Relaxed structures: LuAsO3

In LuAsO3, every Lu atom was replaced by Sc, Ga or La. Each began in the structure of LuAsO3, and the atoms and the lattice relaxed within its symmetry.

LuAsO3 (R3m), relaxed in LDA (our DFT code):
{"group": "R3m", "cell": {"a": 5.912, "c": 7.768}, "sites": [["As", "3a", 0, 0, 0.3644], ["Lu", "3a", 0, 0, 0.0019], ["O", "9b", 0.19, 0.38, 0.8973]]}

LuAsO3 (R3m), relaxed in r2SCAN+D3(BJ) (our DFT code):
{"group": "R3m", "cell": {"a": 5.966, "c": 7.913}, "sites": [["As", "3a", 0, 0, 0.3611], ["Lu", "3a", 0, 0, 0.0026], ["O", "9b", 0.1903, 0.3807, 0.8982]]}

LuAsO3 (R3m), relaxed in PBEsol0+SOC (our DFT code):
{"group": "R3m", "cell": {"a": 5.937, "c": 7.929}, "sites": [["As", "3a", 0, 0, 0.3593], ["Lu", "3a", 0, 0, 0.0037], ["O", "9b", 0.1907, 0.3814, 0.8984]]}

ScAsO3 (R3m), relaxed in LDA (our DFT code):
{"group": "R3m", "cell": {"a": 5.683, "c": 7.411}, "sites": [["As", "3a", 0, 0, 0.3721], ["O", "9b", 0.1855, 0.371, 0.8943], ["Sc", "3a", 0, 0, 0.0032]]}

ScAsO3 (R3m), relaxed in r2SCAN+D3(BJ) (our DFT code):
{"group": "R3m", "cell": {"a": 5.737, "c": 7.553}, "sites": [["As", "3a", 0, 0, 0.3683], ["O", "9b", 0.1858, 0.3716, 0.8955], ["Sc", "3a", 0, 0, 0.0036]]}

ScAsO3 (R3m), relaxed in PBEsol0+SOC (our DFT code):
{"group": "R3m", "cell": {"a": 5.699, "c": 7.533}, "sites": [["As", "3a", 0, 0, 0.3673], ["O", "9b", 0.1861, 0.3721, 0.8954], ["Sc", "3a", 0, 0, 0.0046]]}

GaAsO3 (R3m), unstable to distortion according to a learned potential, relaxed in PBEsol (VASP):
{"group": "R3m", "cell": {"a": 5.454, "c": 7.242}, "sites": [["As", "3a", 0, 0, 0.3821], ["Ga", "3a", 0, 0, 0.0028], ["O", "9b", 0.181, 0.362, 0.8911]]}

GaAsO3 (R3m), unstable to distortion according to a learned potential, relaxed in LDA (our DFT code):
{"group": "R3m", "cell": {"a": 5.392, "c": 7.115}, "sites": [["As", "3a", 0, 0, 0.3834], ["Ga", "3a", 0, 0, 0.0026], ["O", "9b", 0.1812, 0.3624, 0.8907]]}

GaAsO3 (R3m), unstable to distortion according to a learned potential, relaxed in r2SCAN+D3(BJ) (our DFT code):
{"group": "R3m", "cell": {"a": 5.438, "c": 7.204}, "sites": [["As", "3a", 0, 0, 0.3796], ["Ga", "3a", 0, 0, 0.0024], ["O", "9b", 0.1812, 0.3624, 0.8921]]}

GaAsO3 (R3m), unstable to distortion according to a learned potential, relaxed in PBEsol0+SOC (our DFT code):
{"group": "R3m", "cell": {"a": 5.402, "c": 7.176}, "sites": [["As", "3a", 0, 0, 0.3788], ["Ga", "3a", 0, 0, 0.0024], ["O", "9b", 0.1815, 0.3629, 0.8923]]}

LaAsO3 (R3m), relaxed in PBEsol (VASP):
{"group": "R3m", "cell": {"a": 6.422, "c": 8.374}, "sites": [["As", "3a", 0, 0, 0.3544], ["La", "3a", 0, 0, 0.9941], ["O", "9b", 0.1969, 0.3939, 0.9032]]}

LaAsO3 (R3m), relaxed in r2SCAN (our DFT code):
{"group": "R3m", "cell": {"a": 6.46, "c": 8.372}, "sites": [["As", "3a", 0, 0, 0.3532], ["La", "3a", 0, 0, 0.9907], ["O", "9b", 0.1987, 0.3973, 0.9048]]}

LaAsO3 (R3m), relaxed in r2SCAN+D3(BJ) (our DFT code) (doubtful: it relaxed to a cell whose proportions differ from the given one's by over 8%):
{"group": "R3m", "cell": {"a": 6.485, "c": 8.045}, "sites": [["As", "3a", 0, 0, 0.359], ["La", "3a", 0, 0, 0.9828], ["O", "9b", 0.1997, 0.3995, 0.9055]]}

LaAsO3 (R3m), relaxed in PBEsol0+SOC (our DFT code):
{"group": "R3m", "cell": {"a": 6.386, "c": 8.375}, "sites": [["As", "3a", 0, 0, 0.3518], ["La", "3a", 0, 0, 0.9934], ["O", "9b", 0.1984, 0.3967, 0.9043]]}

LaAsO3 (R3m), held on the lattice of LuAsO3, relaxed in HSE06 (our DFT code):
{"group": "R3m", "cell": {"a": 5.978, "c": 8.103}, "sites": [["As", "3a", 0, 0, 0.3619], ["La", "3a", 0, 0, 0.9914], ["O", "9b", 0.1971, 0.3942, 0.9016]]}

LaAsO3 (R3m), held on the lattice of LuAsO3, relaxed in PBEsol (VASP):
{"group": "R3m", "cell": {"a": 5.973, "c": 7.961}, "sites": [["As", "3a", 0, 0, 0.3682], ["La", "3a", 0, 0, 0.9891], ["O", "9b", 0.1968, 0.3936, 0.9003]]}

LaAsO3 (R3m), held on the lattice of LuAsO3, relaxed in r2SCAN (our DFT code):
{"group": "R3m", "cell": {"a": 5.974, "c": 7.992}, "sites": [["As", "3a", 0, 0, 0.3659], ["La", "3a", 0, 0, 0.9869], ["O", "9b", 0.1979, 0.3958, 0.9018]]}

LaAsO3 (R3m), held on the lattice of LuAsO3, relaxed in LDA (our DFT code):
{"group": "R3m", "cell": {"a": 5.912, "c": 7.766}, "sites": [["As", "3a", 0, 0, 0.3715], ["La", "3a", 0, 0, 0.984], ["O", "9b", 0.1982, 0.3964, 0.9009]]}

LaAsO3 (R3m), held on the lattice of LuAsO3, relaxed in r2SCAN+D3(BJ) (our DFT code):
{"group": "R3m", "cell": {"a": 5.964, "c": 7.927}, "sites": [["As", "3a", 0, 0, 0.3676], ["La", "3a", 0, 0, 0.985], ["O", "9b", 0.1982, 0.3964, 0.9019]]}

LaAsO3 (R3m), held on the lattice of LuAsO3, relaxed in PBEsol0+SOC (our DFT code):
{"group": "R3m", "cell": {"a": 5.937, "c": 7.93}, "sites": [["As", "3a", 0, 0, 0.3655], ["La", "3a", 0, 0, 0.9877], ["O", "9b", 0.1979, 0.3957, 0.9017]]}
